TiRhPdAg (Pmmm)

This crystal was built from ZrRhPdAu (Pmmm) by replacing Au by Ag, then replacing Zr by Ti.

We optimised the atoms and lattice with plane-wave r2SCAN in our DFT code, keeping the symmetry. For comparison we relaxed it with the hybrid HSE06 (our DFT code), PBEsol (our DFT code) and the machine-learned potential PET-MAD-S 1.6.

Computing times, on virtual CPUs of a shared Intel Xeon server
Method | k-points | One run
r2SCAN (our DFT code) | 11×10×9 | 2 min on 1 CPU
PBEsol (our DFT code) | 11×10×9 | 74 s on 1 CPU
TPSS (VASP) | 11×10×9 | not given
HSE06 (our DFT code) | 9×8×7 | 69 s on 4 CPUs
HSE12 (our DFT code) | 9×8×7 | 67 s on 4 CPUs
PET-MAD-S 1.6 | n/a | under 1 s on 1 CPU
One run is the wall time to compute the 4-atom cell from scratch, at fixed geometry with those k-points, plus any analysis of its bands, orbitals and charges, which differs between methods.

The Fermi velocity is from interpolated bands, which at times puts it 10 to 20% too low. HSE06 tends to make a metal's bands too wide and its moments too large, so a GGA is often nearer to measurement. The density of states is a broadened average over interpolated bands, and can be 20% or more from the value at the Fermi level itself.

The crystal is orthorhombic (Pmmm). Its primitive cell in fractional coordinates:
a, b, c = 3.633, 3.946, 4.186 Å; α, β, γ = 90°, 90°, 90°
Ti 0 0 0
Rh 0.5 0.5 0
Pd 0.5 0 0.5
Ag 0 0.5 0.5

Property | r2SCAN | HSE06 | PBEsol | PET-MAD-S 1.6
Formation energy (eV/atom) | −0.433 | −0.504 | −0.442 | −0.405
Volume per atom (Å³) | 15.00 | 14.94 | 14.69 | 15.12
Bulk modulus (GPa) | n/a | 188 | 199 | 169
Density of states at E_F (states/eV per atom) | 0.32 | 0.18 | 0.35 | n/a
Shear modulus (GPa) | n/a | 88 | 91 | 76
Debye temperature from elasticity (K) | n/a | 397 | 404 | 371
Highest phonon at Γ (cm⁻¹) | 234 | n/a | 237 | 228
Mean Fermi velocity (10⁵ m/s) | 3.0 | 4.4 | 2.8 | n/a

It has no band gap in r2SCAN, and the states at the Fermi level are mainly Ti d. It has none in HSE06 or HSE12 either.

At 0 K, r2SCAN finds no imaginary vibration at the zone centre, though PET-MAD-S 1.6 finds it unstable, with imaginary vibration in a supercell of 32 atoms (down to 68i cm⁻¹).